Relaxed structures: V5Mn6Al

One point defect at a time was put into V5Mn6Al: V vacancy (site 1 of 3); Mn vacancy (next to 2 Al, 6 Mn and 6 V). The perfect cell has 24 atoms. Its lattice was held, and the atoms relaxed.

V5Mn6Al (Immm), spin-polarized, relaxed in r2SCAN (doubtful):
{"group": "Immm", "cell": {"a": 4.223, "b": 5.973, "c": 12.673}, "sites": [["Al", "2d", 0, 0.5, 0], ["Mn", "4h", 0, 0.2571, 0.5], ["Mn", "8l", 0, 0.2476, 0.1683], ["V", "2a", 0, 0, 0], ["V", "4i", 0, 0, 0.3389], ["V", "4j", 0, 0.5, 0.332]]}

V5Mn6Al (Immm), spin-polarized, relaxed in PBEsol:
{"group": "Immm", "cell": {"a": 4.02, "b": 5.698, "c": 12.06}, "sites": [["Al", "2d", 0, 0.5, 0], ["Mn", "4h", 0, 0.2596, 0.5], ["Mn", "8l", 0, 0.2461, 0.1696], ["V", "2a", 0, 0, 0], ["V", "4i", 0, 0, 0.3382], ["V", "4j", 0, 0.5, 0.3317]]}

V5Mn6Al (Immm), spin-polarized, relaxed in r2SCAN+rVV10 (doubtful):
{"group": "Immm", "cell": {"a": 4.199, "b": 5.937, "c": 12.603}, "sites": [["Al", "2d", 0, 0.5, 0], ["Mn", "4h", 0, 0.2574, 0.5], ["Mn", "8l", 0, 0.2475, 0.1684], ["V", "2a", 0, 0, 0], ["V", "4i", 0, 0, 0.339], ["V", "4j", 0, 0.5, 0.3319]]}

A neutral V vacancy (site 1 of 3) in V5Mn6Al (Immm), 24-atom cell, spin-polarized, relaxed in r2SCAN (doubtful):
{"group": "C2/m", "cell": {"a": 7.315, "b": 12.673, "c": 7.315, "beta": 109.48}, "sites": [["Al", "4i", 0.2413, 0.5, 0.2589], ["Mn", "4i", 0.1243, 0, 0.3571], ["Mn", "4i", 0.1407, 0.5, 0.8765], ["Mn", "8j", 0.1199, 0.1634, 0.8806], ["Mn", "8j", 0.1223, 0.3301, 0.3772], ["V", "2d", 0, 0.5, 0.5], ["V", "4g", 0, 0.3393, 0], ["V", "4h", 0, 0.1594, 0.5], ["V", "8j", 0.2483, 0.3299, 0.7496]]}

A neutral V vacancy (site 1 of 3) in V5Mn6Al (Immm), 24-atom cell, spin-polarized, relaxed in PBEsol (doubtful):
{"group": "C2/m", "cell": {"a": 6.973, "b": 12.06, "c": 6.973, "beta": 109.6}, "sites": [["Al", "4i", 0.2484, 0.5, 0.2521], ["Mn", "4i", 0.1282, 0, 0.3636], ["Mn", "4i", 0.135, 0.5, 0.8717], ["Mn", "8j", 0.1224, 0.3299, 0.378], ["Mn", "8j", 0.1228, 0.169, 0.8779], ["V", "2d", 0, 0.5, 0.5], ["V", "4g", 0, 0.3392, 0], ["V", "4h", 0, 0.1624, 0.5], ["V", "8j", 0.246, 0.1672, 0.2452]]}

A neutral V vacancy (site 1 of 3) in V5Mn6Al (Immm), 24-atom cell, spin-polarized, relaxed in r2SCAN+rVV10 (doubtful):
{"group": "C2/m", "cell": {"a": 7.272, "b": 12.603, "c": 7.272, "beta": 109.46}, "sites": [["Al", "4i", 0.2421, 0.5, 0.2581], ["Mn", "4i", 0.1243, 0, 0.3576], ["Mn", "4i", 0.1406, 0.5, 0.8765], ["Mn", "8j", 0.1199, 0.1633, 0.8804], ["Mn", "8j", 0.1224, 0.3302, 0.3772], ["V", "2d", 0, 0.5, 0.5], ["V", "4g", 0, 0.3392, 0], ["V", "4h", 0, 0.1596, 0.5], ["V", "8j", 0.2486, 0.33, 0.7499]]}

A neutral Mn vacancy (next to 2 Al, 6 Mn and 6 V) in V5Mn6Al (Immm), 24-atom cell, spin-polarized, relaxed in r2SCAN (doubtful):
23
Lattice="-2.1114 -2.9867 -6.3367 2.1114 2.9867 -6.3367 4.2228 -5.9734 0" pbc="T T T"
V 2.12 -2.923 -10.734
Mn 4.224 -4.508 -10.58
Mn -0.04 -1.482 -10.488
Mn 2.15 -4.442 -8.532
V 0.003 -2.986 -8.489
V 4.22 -2.981 -8.465
Mn 2.109 -1.515 -8.46
V 4.211 -5.965 -8.376
Al 2.085 -5.94 -6.337
Mn 4.226 -4.441 -6.337
V -2.029 -3.076 -6.337
V 2.036 -3.07 -6.337
Mn 4.221 -1.614 -6.337
Mn 0.001 -1.501 -6.337
Al 2.141 0.017 -6.337
V 4.211 -5.965 -4.297
V 0.003 -2.986 -4.185
V 4.22 -2.981 -4.208
Mn 2.109 -1.515 -4.213
Mn 2.15 -4.442 -4.141
Mn -0.04 -1.482 -2.186
Mn 4.224 -4.508 -2.094
V 2.12 -2.923 -1.939

A neutral Mn vacancy (next to 2 Al, 6 Mn and 6 V) in V5Mn6Al (Immm), 24-atom cell, spin-polarized, relaxed in PBEsol:
23
Lattice="-2.0099 -2.8492 -6.0302 2.0099 2.8492 -6.0302 4.0197 -5.6983 0" pbc="T T T"
V 2.005 -2.815 -10.163
Mn 4.016 -4.292 -10.04
Mn -0.015 -1.407 -9.982
Mn 2.025 -4.233 -8.112
V 4.018 -2.845 -8.063
Mn 2.014 -1.436 -8.065
V 0.003 -2.875 -8.034
V 0.002 -0.005 -7.975
Al 1.946 -5.652 -6.03
Mn 4.022 -4.233 -6.03
V -1.951 -2.89 -6.03
V 1.953 -2.879 -6.03
Mn -0.001 -1.483 -6.03
Mn 4.019 -1.548 -6.03
Al 2.072 0.036 -6.03
V 0.002 -0.005 -4.085
V 0.003 -2.875 -4.027
V 4.018 -2.845 -3.998
Mn 2.014 -1.436 -3.995
Mn 2.025 -4.233 -3.948
Mn -0.015 -1.407 -2.078
Mn 4.016 -4.292 -2.021
V 2.005 -2.815 -1.898

A neutral Mn vacancy (next to 2 Al, 6 Mn and 6 V) in V5Mn6Al (Immm), 24-atom cell, spin-polarized, relaxed in r2SCAN+rVV10 (doubtful):
23
Lattice="-2.0997 -2.9686 -6.3013 2.0997 2.9686 -6.3013 4.1993 -5.9371 0" pbc="T T T"
V 2.107 -2.907 -10.67
Mn 4.199 -4.48 -10.52
Mn -0.038 -1.473 -10.429
Mn 2.136 -4.416 -8.483
V 0.003 -2.973 -8.436
V 4.197 -2.965 -8.419
Mn 2.098 -1.506 -8.412
V 4.189 -5.931 -8.33
Al 2.067 -5.899 -6.301
Mn 4.203 -4.415 -6.301
V -2.02 -3.053 -6.301
V 2.026 -3.047 -6.301
Mn 4.197 -1.605 -6.301
Mn 0.002 -1.495 -6.301
Al 2.135 0.024 -6.301
V 4.189 -5.931 -4.273
V 0.003 -2.973 -4.166
V 4.197 -2.965 -4.183
Mn 2.098 -1.506 -4.19
Mn 2.136 -4.416 -4.12
Mn -0.038 -1.473 -2.174
Mn 4.199 -4.48 -2.083
V 2.107 -2.907 -1.932
